Relaxed structures: InGaPAs

Biaxial strain was applied to InGaPAs in the (10-10) plane. Positive strain is tensile. Indices refer to the conventional cell of the ordered crystal (P3m1). The atoms and the rest of the lattice relaxed, so that the only stress is the imposed one.

InGaPAs (P3m1), relaxed in r2SCAN:
{"group": "P3m1", "cell": {"a": 4.077, "c": 20.228}, "sites": [["As", "1b", "1/3", "2/3", 0.4563], ["As", "1c", "2/3", "1/3", 0.2946], ["As", "1c", "2/3", "1/3", 0.6169], ["Ga", "1b", "1/3", "2/3", 0.0015], ["Ga", "1b", "1/3", "2/3", 0.3343], ["Ga", "1c", "2/3", "1/3", 0.4958], ["In", "1b", "1/3", "2/3", 0.6678], ["In", "1c", "2/3", "1/3", 0.1638], ["In", "1c", "2/3", "1/3", 0.8389], ["P", "1b", "1/3", "2/3", 0.1186], ["P", "1b", "1/3", "2/3", 0.7936], ["P", "1c", "2/3", "1/3", 0.9658]]}

InGaPAs (P3m1), relaxed in PBEsol:
{"group": "P3m1", "cell": {"a": 4.064, "c": 20.159}, "sites": [["As", "1b", "1/3", "2/3", 0.4562], ["As", "1c", "2/3", "1/3", 0.2943], ["As", "1c", "2/3", "1/3", 0.6171], ["Ga", "1b", "1/3", "2/3", 0.0011], ["Ga", "1b", "1/3", "2/3", 0.3339], ["Ga", "1c", "2/3", "1/3", 0.4957], ["In", "1b", "1/3", "2/3", 0.6685], ["In", "1c", "2/3", "1/3", 0.1635], ["In", "1c", "2/3", "1/3", 0.8393], ["P", "1b", "1/3", "2/3", 0.1185], ["P", "1b", "1/3", "2/3", 0.794], ["P", "1c", "2/3", "1/3", 0.9659]]}

InGaPAs (P3m1), relaxed in HSE06:
{"group": "P3m1", "cell": {"a": 4.083, "c": 20.222}, "sites": [["As", "1b", "1/3", "2/3", 0.4565], ["As", "1c", "2/3", "1/3", 0.2943], ["As", "1c", "2/3", "1/3", 0.6175], ["Ga", "1b", "1/3", "2/3", 0.0012], ["Ga", "1b", "1/3", "2/3", 0.334], ["Ga", "1c", "2/3", "1/3", 0.496], ["In", "1b", "1/3", "2/3", 0.6681], ["In", "1c", "2/3", "1/3", 0.1634], ["In", "1c", "2/3", "1/3", 0.8387], ["P", "1b", "1/3", "2/3", 0.1188], ["P", "1b", "1/3", "2/3", 0.7939], ["P", "1c", "2/3", "1/3", 0.9656]]}

InGaPAs (P3m1), -1.6% biaxial strain in the (10-10) plane, relaxed in r2SCAN:
{"group": "Cm", "cell": {"a": 7.137, "b": 4.012, "c": 19.904, "beta": 90.03}, "sites": [["As", "2a", 0.1623, 0.5, 0.6171], ["As", "2a", 0.1627, 0.5, 0.2949], ["As", "2a", 0.3368, 0, 0.4565], ["Ga", "2a", 0.1677, 0.5, 0.4954], ["Ga", "2a", 0.3318, 0, 0.3339], ["Ga", "2a", 0.332, 0, 0.0011], ["In", "2a", 0.1671, 0.5, 0.1636], ["In", "2a", 0.1677, 0.5, 0.8387], ["In", "2a", 0.3329, 0, 0.6676], ["P", "2a", 0.1637, 0.5, 0.9662], ["P", "2a", 0.3373, 0, 0.119], ["P", "2a", 0.3379, 0, 0.794]]}

InGaPAs (P3m1), -1.6% biaxial strain in the (10-10) plane, relaxed in PBEsol:
{"group": "Cm", "cell": {"a": 7.119, "b": 3.999, "c": 19.836, "beta": 90.02}, "sites": [["As", "2a", 0.162, 0.5, 0.6174], ["As", "2a", 0.1624, 0.5, 0.2946], ["As", "2a", 0.3371, 0, 0.4565], ["Ga", "2a", 0.1678, 0.5, 0.4953], ["Ga", "2a", 0.3317, 0, 0.3335], ["Ga", "2a", 0.3319, 0, 0.0007], ["In", "2a", 0.1674, 0.5, 0.1633], ["In", "2a", 0.1679, 0.5, 0.839], ["In", "2a", 0.3328, 0, 0.6681], ["P", "2a", 0.1633, 0.5, 0.9664], ["P", "2a", 0.3377, 0, 0.1189], ["P", "2a", 0.3382, 0, 0.7944]]}

InGaPAs (P3m1), -1.6% biaxial strain in the (10-10) plane, relaxed in HSE06:
{"group": "Cm", "cell": {"a": 7.147, "b": 4.018, "c": 19.898, "beta": 90.03}, "sites": [["As", "2a", 0.1625, 0.5, 0.6177], ["As", "2a", 0.1629, 0.5, 0.2946], ["As", "2a", 0.3367, 0, 0.4567], ["Ga", "2a", 0.1676, 0.5, 0.4956], ["Ga", "2a", 0.332, 0, 0.3337], ["Ga", "2a", 0.3321, 0, 0.0008], ["In", "2a", 0.1671, 0.5, 0.1632], ["In", "2a", 0.1676, 0.5, 0.8385], ["In", "2a", 0.3331, 0, 0.6678], ["P", "2a", 0.1637, 0.5, 0.966], ["P", "2a", 0.3372, 0, 0.1191], ["P", "2a", 0.3377, 0, 0.7943]]}

InGaPAs (P3m1), -0.8% biaxial strain in the (10-10) plane, relaxed in r2SCAN:
{"group": "Cm", "cell": {"a": 7.098, "b": 4.044, "c": 20.066, "beta": 90.01}, "sites": [["As", "2a", 0.1647, 0.5, 0.617], ["As", "2a", 0.1648, 0.5, 0.2948], ["As", "2a", 0.3349, 0, 0.4564], ["Ga", "2a", 0.167, 0.5, 0.4956], ["Ga", "2a", 0.3326, 0, 0.3341], ["Ga", "2a", 0.3327, 0, 0.0013], ["In", "2a", 0.1668, 0.5, 0.1637], ["In", "2a", 0.1671, 0.5, 0.8388], ["In", "2a", 0.3333, 0, 0.6677], ["P", "2a", 0.1653, 0.5, 0.966], ["P", "2a", 0.3352, 0, 0.1188], ["P", "2a", 0.3355, 0, 0.7938]]}

InGaPAs (P3m1), -0.8% biaxial strain in the (10-10) plane, relaxed in PBEsol:
{"group": "Cm", "cell": {"a": 7.078, "b": 4.031, "c": 19.998, "beta": 90.01}, "sites": [["As", "2a", 0.1645, 0.5, 0.6173], ["As", "2a", 0.1646, 0.5, 0.2945], ["As", "2a", 0.335, 0, 0.4563], ["Ga", "2a", 0.167, 0.5, 0.4955], ["Ga", "2a", 0.3326, 0, 0.3337], ["Ga", "2a", 0.3327, 0, 0.0009], ["In", "2a", 0.1669, 0.5, 0.1634], ["In", "2a", 0.1671, 0.5, 0.8391], ["In", "2a", 0.3333, 0, 0.6683], ["P", "2a", 0.1651, 0.5, 0.9661], ["P", "2a", 0.3354, 0, 0.1187], ["P", "2a", 0.3356, 0, 0.7942]]}

InGaPAs (P3m1), -0.8% biaxial strain in the (10-10) plane, relaxed in HSE06:
{"group": "Cm", "cell": {"a": 7.109, "b": 4.051, "c": 20.059, "beta": 90.01}, "sites": [["As", "2a", 0.1648, 0.5, 0.6176], ["As", "2a", 0.1648, 0.5, 0.2945], ["As", "2a", 0.3349, 0, 0.4566], ["Ga", "2a", 0.167, 0.5, 0.4958], ["Ga", "2a", 0.3327, 0, 0.3339], ["Ga", "2a", 0.3328, 0, 0.001], ["In", "2a", 0.1668, 0.5, 0.1633], ["In", "2a", 0.167, 0.5, 0.8386], ["In", "2a", 0.3334, 0, 0.6679], ["P", "2a", 0.1653, 0.5, 0.9658], ["P", "2a", 0.3352, 0, 0.1189], ["P", "2a", 0.3354, 0, 0.7941]]}

InGaPAs (P3m1), +0.8% biaxial strain in the (10-10) plane, relaxed in r2SCAN:
{"group": "Cm", "cell": {"a": 7.026, "b": 4.11, "c": 20.389, "beta": 90.01}, "sites": [["As", "2a", 0.1681, 0.5, 0.4562], ["As", "2a", 0.3315, 0, 0.6168], ["As", "2a", 0.3316, 0, 0.2945], ["Ga", "2a", 0.1661, 0.5, 0.3345], ["Ga", "2a", 0.1661, 0.5, 0.0017], ["Ga", "2a", 0.3337, 0, 0.496], ["In", "2a", 0.1667, 0.5, 0.6679], ["In", "2a", 0.3334, 0, 0.1639], ["In", "2a", 0.3337, 0, 0.839], ["P", "2a", 0.1685, 0.5, 0.1185], ["P", "2a", 0.1687, 0.5, 0.7934], ["P", "2a", 0.332, 0, 0.9656]]}

InGaPAs (P3m1), +0.8% biaxial strain in the (10-10) plane, relaxed in PBEsol:
{"group": "Cm", "cell": {"a": 6.999, "b": 4.096, "c": 20.32, "beta": 90.0}, "sites": [["As", "2a", 0.1683, 0.5, 0.617], ["As", "2a", 0.1687, 0.5, 0.294], ["As", "2a", 0.3323, 0, 0.456], ["Ga", "2a", 0.1671, 0.5, 0.4958], ["Ga", "2a", 0.3338, 0, 0.0012], ["Ga", "2a", 0.334, 0, 0.3339], ["In", "2a", 0.1663, 0.5, 0.8396], ["In", "2a", 0.1666, 0.5, 0.1635], ["In", "2a", 0.3322, 0, 0.6689], ["P", "2a", 0.1681, 0.5, 0.9658], ["P", "2a", 0.331, 0, 0.794], ["P", "2a", 0.3314, 0, 0.1183]]}

InGaPAs (P3m1), +0.8% biaxial strain in the (10-10) plane, relaxed in HSE06:
{"group": "Cm", "cell": {"a": 7.038, "b": 4.116, "c": 20.383, "beta": 90.01}, "sites": [["As", "2a", 0.1684, 0.5, 0.7059], ["As", "2a", 0.1684, 0.5, 0.3825], ["As", "2a", 0.3319, 0, 0.5436], ["Ga", "2a", 0.1664, 0.5, 0.5038], ["Ga", "2a", 0.3339, 0, 0.9986], ["Ga", "2a", 0.3339, 0, 0.6658], ["In", "2a", 0.1664, 0.5, 0.1612], ["In", "2a", 0.1666, 0.5, 0.8365], ["In", "2a", 0.3332, 0, 0.3318], ["P", "2a", 0.168, 0.5, 0.0346], ["P", "2a", 0.3314, 0, 0.2063], ["P", "2a", 0.3316, 0, 0.8814]]}

InGaPAs (P3m1), +1.6% biaxial strain in the (10-10) plane, relaxed in r2SCAN:
{"group": "Cm", "cell": {"a": 6.993, "b": 4.142, "c": 20.551, "beta": 90.03}, "sites": [["As", "2a", 0.1695, 0.5, 0.4561], ["As", "2a", 0.3297, 0, 0.6168], ["As", "2a", 0.3299, 0, 0.2943], ["Ga", "2a", 0.1655, 0.5, 0.3346], ["Ga", "2a", 0.1656, 0.5, 0.0018], ["Ga", "2a", 0.3339, 0, 0.4962], ["In", "2a", 0.1668, 0.5, 0.668], ["In", "2a", 0.3334, 0, 0.1639], ["In", "2a", 0.334, 0, 0.8391], ["P", "2a", 0.1701, 0.5, 0.1183], ["P", "2a", 0.1707, 0.5, 0.7933], ["P", "2a", 0.3308, 0, 0.9654]]}

InGaPAs (P3m1), +1.6% biaxial strain in the (10-10) plane, relaxed in PBEsol:
{"group": "Cm", "cell": {"a": 6.964, "b": 4.129, "c": 20.482, "beta": 90.01}, "sites": [["As", "2a", 0.1693, 0.5, 0.4559], ["As", "2a", 0.3295, 0, 0.2939], ["As", "2a", 0.3296, 0, 0.617], ["Ga", "2a", 0.1654, 0.5, 0.334], ["Ga", "2a", 0.1657, 0.5, 0.0014], ["Ga", "2a", 0.3333, 0, 0.496], ["In", "2a", 0.1677, 0.5, 0.669], ["In", "2a", 0.3335, 0, 0.1636], ["In", "2a", 0.334, 0, 0.8397], ["P", "2a", 0.1704, 0.5, 0.1181], ["P", "2a", 0.1711, 0.5, 0.7938], ["P", "2a", 0.3305, 0, 0.9656]]}

InGaPAs (P3m1), +1.6% biaxial strain in the (10-10) plane, relaxed in HSE06:
{"group": "Cm", "cell": {"a": 7.004, "b": 4.149, "c": 20.545, "beta": 90.03}, "sites": [["As", "2a", 0.17, 0.5, 0.706], ["As", "2a", 0.1701, 0.5, 0.3825], ["As", "2a", 0.3305, 0, 0.5437], ["Ga", "2a", 0.1661, 0.5, 0.5036], ["Ga", "2a", 0.3344, 0, 0.9985], ["Ga", "2a", 0.3344, 0, 0.6656], ["In", "2a", 0.1661, 0.5, 0.1611], ["In", "2a", 0.1667, 0.5, 0.8365], ["In", "2a", 0.333, 0, 0.3317], ["P", "2a", 0.1692, 0.5, 0.0348], ["P", "2a", 0.3295, 0, 0.2064], ["P", "2a", 0.33, 0, 0.8816]]}

InGaPAs (P3m1), +1.6% biaxial strain in the (10-10) plane, other dimensions held, relaxed in r2SCAN:
{"group": "Cm", "cell": {"a": 7.062, "b": 4.142, "c": 20.551, "beta": 90.0}, "sites": [["As", "2a", 0.1684, 0.5, 0.4563], ["As", "2a", 0.3312, 0, 0.6171], ["As", "2a", 0.3312, 0, 0.2944], ["Ga", "2a", 0.1659, 0.5, 0.3345], ["Ga", "2a", 0.166, 0.5, 0.0017], ["Ga", "2a", 0.3337, 0, 0.4962], ["In", "2a", 0.1668, 0.5, 0.6679], ["In", "2a", 0.3333, 0, 0.1637], ["In", "2a", 0.3338, 0, 0.8389], ["P", "2a", 0.1687, 0.5, 0.1185], ["P", "2a", 0.1692, 0.5, 0.7934], ["P", "2a", 0.3319, 0, 0.9655]]}

InGaPAs (P3m1), +1.6% biaxial strain in the (10-10) plane, other dimensions held, relaxed in PBEsol:
{"group": "Cm", "cell": {"a": 7.039, "b": 4.129, "c": 20.482, "beta": 90.0}, "sites": [["As", "2a", 0.1678, 0.5, 0.4561], ["As", "2a", 0.3311, 0, 0.2939], ["As", "2a", 0.3314, 0, 0.6173], ["Ga", "2a", 0.1658, 0.5, 0.3339], ["Ga", "2a", 0.1661, 0.5, 0.0013], ["Ga", "2a", 0.3329, 0, 0.496], ["In", "2a", 0.1679, 0.5, 0.6689], ["In", "2a", 0.3333, 0, 0.1633], ["In", "2a", 0.3338, 0, 0.8394], ["P", "2a", 0.1688, 0.5, 0.1183], ["P", "2a", 0.1693, 0.5, 0.794], ["P", "2a", 0.3318, 0, 0.9656]]}

InGaPAs (P3m1), +1.6% biaxial strain in the (10-10) plane, other dimensions held, relaxed in HSE06:
{"group": "Cm", "cell": {"a": 7.072, "b": 4.149, "c": 20.545, "beta": 90.0}, "sites": [["As", "2a", 0.1687, 0.5, 0.3823], ["As", "2a", 0.1687, 0.5, 0.7059], ["As", "2a", 0.3316, 0, 0.5436], ["Ga", "2a", 0.1663, 0.5, 0.5036], ["Ga", "2a", 0.334, 0, 0.9985], ["Ga", "2a", 0.3341, 0, 0.6657], ["In", "2a", 0.1663, 0.5, 0.1613], ["In", "2a", 0.1667, 0.5, 0.8367], ["In", "2a", 0.3332, 0, 0.3319], ["P", "2a", 0.1682, 0.5, 0.0348], ["P", "2a", 0.3309, 0, 0.2063], ["P", "2a", 0.3313, 0, 0.8814]]}
